Relaxed structures: Zr2Si

In Zr2Si, every Si atom was replaced by Al, Co or Ge. Each began in the structure of Zr2Si, and the atoms and the lattice relaxed within its symmetry.

Zr2Si (I4/mcm), relaxed in mBEEF (VASP):
{"group": "I4/mcm", "cell": {"a": 6.596, "c": 5.286}, "sites": [["Si", "4a", 0, 0, 0.25], ["Zr", "8h", 0.1577, 0.3423, 0.5]]}

Zr2Al (I4/mcm), relaxed in LDA (VASP):
{"group": "I4/mcm", "cell": {"a": 6.734, "c": 5.263}, "sites": [["Al", "4a", 0, 0, 0.25], ["Zr", "8h", 0.1504, 0.3496, 0.5]]}

Zr2Al (I4/mcm), relaxed in mBEEF (VASP):
{"group": "I4/mcm", "cell": {"a": 6.798, "c": 5.391}, "sites": [["Al", "4a", 0, 0, 0.25], ["Zr", "8h", 0.1513, 0.3487, 0.5]]}

Zr2Al (I4/mcm), relaxed in r2SCAN+rVV10 (our DFT code):
{"group": "I4/mcm", "cell": {"a": 6.814, "c": 5.396}, "sites": [["Al", "4a", 0, 0, 0.25], ["Zr", "8h", 0.1513, 0.3487, 0.5]]}

Zr2Co (I4/mcm), relaxed in LDA (VASP):
{"group": "I4/mcm", "cell": {"a": 6.214, "c": 5.317}, "sites": [["Co", "4a", 0, 0, 0.25], ["Zr", "8h", 0.1689, 0.3311, 0]]}

Zr2Co (I4/mcm), relaxed in mBEEF (VASP):
{"group": "I4/mcm", "cell": {"a": 6.256, "c": 5.546}, "sites": [["Co", "4a", 0, 0, 0.25], ["Zr", "8h", 0.1752, 0.3248, 0]]}

Zr2Ge (I4/mcm), relaxed in r2SCAN+rVV10 (our DFT code):
{"group": "I4/mcm", "cell": {"a": 6.648, "c": 5.393}, "sites": [["Ge", "4a", 0, 0, 0.25], ["Zr", "8h", 0.1562, 0.3438, 0.5]]}

Zr2Al (I4/mcm), held on the lattice of Zr2Si, relaxed in LDA (VASP):
{"group": "I4/mcm", "cell": {"a": 6.508, "c": 5.243}, "sites": [["Al", "4a", 0, 0, 0.25], ["Zr", "8h", 0.1491, 0.3509, 0.5]]}

Zr2Al (I4/mcm), held on the lattice of Zr2Si, relaxed in mBEEF (VASP):
{"group": "I4/mcm", "cell": {"a": 6.596, "c": 5.285}, "sites": [["Al", "4a", 0, 0, 0.25], ["Zr", "8h", 0.1502, 0.3498, 0.5]]}

Zr2Al (I4/mcm), held on the lattice of Zr2Si, relaxed in r2SCAN+rVV10 (our DFT code):
{"group": "I4/mcm", "cell": {"a": 6.612, "c": 5.288}, "sites": [["Al", "4a", 0, 0, 0.25], ["Zr", "8h", 0.1501, 0.3499, 0.5]]}

Zr2Al (I4/mcm), held on the lattice of Zr2Si, relaxed in HISS (our DFT code):
{"group": "I4/mcm", "cell": {"a": 6.618, "c": 5.268}, "sites": [["Al", "4a", 0, 0, 0.25], ["Zr", "8h", 0.1497, 0.3503, 0.5]]}
